Crystal record: Au4SnSb (C2/m)

The starting structure is a calculated one from the Alexandria database (agm003743002).

Method
We optimised the atoms and lattice with plane-wave PBEsol in our DFT code, keeping the symmetry. For comparison we relaxed it with the hybrid HSE06 (our DFT code).

Computing times, on virtual CPUs of a shared AMD EPYC server
Method | k-points | One run
PBEsol (our DFT code) | 9×9×7 | 82 s on 1 CPU
r2SCAN (our DFT code) | 9×9×7 | 78 s on 1 CPU
OFR2 (VASP) | 9×9×7 | not given
HSE06 (our DFT code) | 7×7×6 | 2.2 min on 6 CPUs
One run is the wall time to compute the 6-atom cell from scratch, at fixed geometry with those k-points, plus any analysis of its bands, orbitals and charges, which differs between methods.

The plasma energy is the unscreened one, from the bands' slopes on the Fermi surface, which was sampled on a fine grid of its own, and not on the k-mesh. It is not the plasmon's energy, which is shifted by transitions between bands. Among metals that have been measured, Drude fits to optical data mostly come within 10% of such values for simple and noble metals. They are up to about 40% lower for transition metals and their compounds, and lower still for strongly correlated ones. The mean over directions is a root mean square. Spin-orbit coupling can matter with Au: in tests on metals with 5d elements, it lowered the plasma energy by 5% typically and 17% at most. The product ρλ of resistivity and mean free path follows from the Fermi surface alone, which was sampled on a fine grid of its own, and not on the k-mesh. It assumes one mean free path λ for all electrons, and gives neither ρ nor λ by itself. The smaller it is, the less resistivity a thin film's or wire's surfaces add. As a guide to real films it is rough: among metals that have been measured, fits to resistivity against thickness match it for some, and are larger for most, at times tenfold. The mean over directions is a harmonic one. Spin-orbit coupling can matter with Au: in tests on W and Pt, it raised ρλ by 10 to 25%. HSE06 tends to make a metal's bands too wide and its moments too large, so a GGA is often nearer to measurement.

Structure
The crystal is monoclinic (C2/m). Its primitive cell in extended XYZ format, in Å:
6
Lattice="4.4169 -2.4496 -0.1762 4.4169 2.4496 -0.1762 -3.0501 0 5.8259" pbc="T T T"
Sn 0 0 0
Sb 2.892 0 2.737
Au -0.045 0 2.895
Au 5.828 0 2.578
Au 2.944 0 -0.092
Au 2.84 0 5.566

Properties
Property | PBEsol | HSE06
Formation energy (eV/atom) | −0.016 | 0.035
Volume per atom (Å³) | 20.57 | 21.20
Drude plasma energy (mean over directions), in eV | 7.77 | n/a
Resistivity times mean free path, ρλ (mean over directions), in 10⁻¹⁶ Ω m² | 9.3 | n/a

It has no band gap in PBEsol. It has none in HSE06 either. Local-orbital PBEsol in the program SIESTA has no result, as it relaxes the parent to another structure.

Stability
At 0 K, PBEsol finds almost no stiffness against one strain, though r2SCAN in our DFT code finds no imaginary vibration at the zone centre.